Relaxed structures: ZrI2

Sheets with different numbers of (001) layers were taken from layered ZrI2, stacked as in the bulk. Each sheet stands free in vacuum, and its atoms and in-plane lattice relaxed.

ZrI2 (P21/m), relaxed in HSE06+D3 (VASP):
{"group": "P2_1/m", "cell": {"a": 6.842, "b": 3.718, "c": 15.349, "beta": 95.34}, "sites": [["I", "2e", 0.0517, 0.25, 0.3571], ["I", "2e", 0.1009, 0.75, 0.1063], ["I", "2e", 0.39, 0.75, 0.857], ["I", "2e", 0.4442, 0.25, 0.6064], ["Zr", "2e", 0.1861, 0.75, 0.4971], ["Zr", "2e", 0.3128, 0.25, 0.9968]]}

ZrI2 (P21/m), relaxed in rVV10 (our DFT code):
{"group": "P2_1/m", "cell": {"a": 6.931, "b": 3.784, "c": 15.037, "beta": 95.82}, "sites": [["I", "2e", 0.0493, 0.25, 0.3508], ["I", "2e", 0.1037, 0.75, 0.1114], ["I", "2e", 0.3877, 0.75, 0.8506], ["I", "2e", 0.4467, 0.25, 0.6115], ["Zr", "2e", 0.187, 0.75, 0.4969], ["Zr", "2e", 0.3119, 0.25, 0.9964]]}

ZrI2 (P21/m), relaxed in r2SCAN+D3(BJ) (our DFT code):
{"group": "P2_1/m", "cell": {"a": 6.866, "b": 3.75, "c": 15.079, "beta": 95.57}, "sites": [["I", "2e", 0.0515, 0.25, 0.3536], ["I", "2e", 0.1028, 0.75, 0.109], ["I", "2e", 0.3879, 0.75, 0.8535], ["I", "2e", 0.4446, 0.25, 0.609], ["Zr", "2e", 0.1864, 0.75, 0.4971], ["Zr", "2e", 0.3126, 0.25, 0.9968]]}

A sheet of ZrI2 (P21/m), 1 layer, relaxed in HSE06+D3 (VASP):
6
Lattice="6.8498 0 0 0 3.7197 0 0 0 17.4695" pbc="T T F"
I 2.871 2.79 6.546
I 6.312 0.93 7.105
Zr 2.147 0.93 8.688
Zr 4.703 2.79 8.781
I 0.538 2.79 10.364
I 3.979 0.93 10.924

A sheet of ZrI2 (P21/m), 1 layer, relaxed in rVV10 (our DFT code):
6
Lattice="6.9274 0 0 0 3.7777 0 0 0 17.4695" pbc="T T F"
I 2.904 2.833 6.496
I 6.385 0.944 7.063
Zr 2.165 0.944 8.685
Zr 4.763 2.833 8.784
I 0.543 2.833 10.406
I 4.023 0.944 10.973

A sheet of ZrI2 (P21/m), 1 layer, relaxed in r2SCAN+D3(BJ) (our DFT code):
6
Lattice="6.8743 0 0 0 3.7527 0 0 0 17.4695" pbc="T T F"
I 2.874 2.814 6.531
I 6.331 0.938 7.096
Zr 2.154 0.938 8.689
Zr 4.721 2.814 8.78
I 0.544 2.814 10.374
I 4 0.938 10.938

A sheet of ZrI2 (P21/m), 2 layers, relaxed in HSE06+D3 (VASP):
12
Lattice="6.8456 0 0 0 3.7185 0 0 0 24.9466" pbc="T T F"
I 2.862 2.789 6.453
I 6.301 0.93 7.014
Zr 2.138 0.93 8.594
Zr 4.692 2.789 8.689
I 0.531 2.789 10.269
I 3.964 0.93 10.827
I 6.659 0.93 14.122
I 3.213 2.789 14.68
Zr 0.533 2.789 16.261
Zr 4.824 0.93 16.352
I 2.142 0.93 17.937
I 5.547 2.789 18.494

A sheet of ZrI2 (P21/m), 2 layers, relaxed in rVV10 (our DFT code):
12
Lattice="6.9286 0 0 0 3.7802 0 0 0 24.9466" pbc="T T F"
I 2.896 2.835 6.487
I 6.375 0.945 7.057
Zr 2.156 0.945 8.673
Zr 4.753 2.835 8.777
I 0.538 2.835 10.395
I 4.006 0.945 10.961
I 6.743 0.945 13.987
I 3.252 2.835 14.555
Zr 0.549 2.835 16.175
Zr 4.878 0.945 16.271
I 2.17 0.945 17.895
I 5.616 2.835 18.459

A sheet of ZrI2 (P21/m), 2 layers, relaxed in r2SCAN+D3(BJ) (our DFT code):
12
Lattice="6.8702 0 0 0 3.7513 0 0 0 24.9466" pbc="T T F"
I 2.865 2.814 6.512
I 6.318 0.938 7.079
Zr 2.143 0.938 8.668
Zr 4.709 2.814 8.763
I 0.538 2.814 10.353
I 3.982 0.938 10.915
I 6.692 0.938 14.034
I 3.23 2.814 14.597
Zr 0.538 2.814 16.188
Zr 4.841 0.938 16.277
I 2.146 0.938 17.873
I 5.56 2.814 18.435

A sheet of ZrI2 (P21/m), 4 layers, relaxed in HSE06+D3 (VASP):
24
Lattice="6.8458 0 0 0 3.7188 0 0 0 39.905" pbc="T T F"
I 2.851 2.789 6.421
I 6.29 0.93 6.982
Zr 2.127 0.93 8.561
Zr 4.68 2.789 8.656
I 0.52 2.789 10.233
I 3.952 0.93 10.792
I 6.647 0.93 14.004
I 3.198 2.789 14.561
Zr 0.518 2.789 16.14
Zr 4.809 0.93 16.228
I 2.129 0.93 17.806
I 5.526 2.789 18.364
I 1.375 2.789 21.542
I 4.807 0.93 22.102
Zr 0.647 0.93 23.674
Zr 3.199 2.789 23.772
I 5.885 2.789 25.344
I 2.471 0.93 25.905
I 5.17 0.93 29.116
I 1.723 2.789 29.674
Zr 3.334 0.93 31.343
Zr 5.888 2.789 31.253
I 0.651 0.93 32.927
I 4.056 2.789 33.485

A sheet of ZrI2 (P21/m), 4 layers, relaxed in rVV10 (our DFT code):
24
Lattice="6.9296 0 0 0 3.782 0 0 0 39.905" pbc="T T F"
I 2.886 2.836 6.483
I 6.366 0.945 7.053
Zr 2.147 0.945 8.669
Zr 4.744 2.836 8.773
I 0.529 2.836 10.391
I 3.997 0.945 10.956
I 6.728 0.945 13.978
I 3.235 2.836 14.542
Zr 0.531 2.836 16.165
Zr 4.86 0.945 16.258
I 2.157 0.945 17.88
I 5.593 2.836 18.445
I 1.397 2.836 21.46
I 4.864 0.945 22.029
Zr 0.649 0.945 23.642
Zr 3.245 2.836 23.75
I 5.96 2.836 25.363
I 2.497 0.945 25.931
I 5.234 0.945 28.95
I 1.742 2.836 29.518
Zr 5.967 2.836 31.137
Zr 3.368 0.945 31.234
I 0.659 0.945 32.858
I 4.106 2.836 33.422

A sheet of ZrI2 (P21/m), 4 layers, relaxed in r2SCAN+D3(BJ) (our DFT code):
24
Lattice="6.8683 0 0 0 3.7508 0 0 0 39.905" pbc="T T F"
I 2.853 2.813 6.504
I 6.305 0.938 7.071
Zr 2.131 0.938 8.66
Zr 4.696 2.813 8.755
I 0.526 2.813 10.345
I 3.969 0.938 10.907
I 6.675 0.938 14.014
I 3.212 2.813 14.575
Zr 0.521 2.813 16.168
Zr 4.822 0.938 16.253
I 2.131 0.938 17.846
I 5.537 2.813 18.407
I 1.375 2.813 21.498
I 4.817 0.938 22.062
Zr 0.648 0.938 23.648
Zr 3.212 2.813 23.745
I 5.911 2.813 25.331
I 2.485 0.938 25.895
I 5.195 0.938 29
I 1.734 2.813 29.563
Zr 3.344 0.938 31.243
Zr 5.911 2.813 31.155
I 0.651 0.938 32.839
I 4.064 2.813 33.401
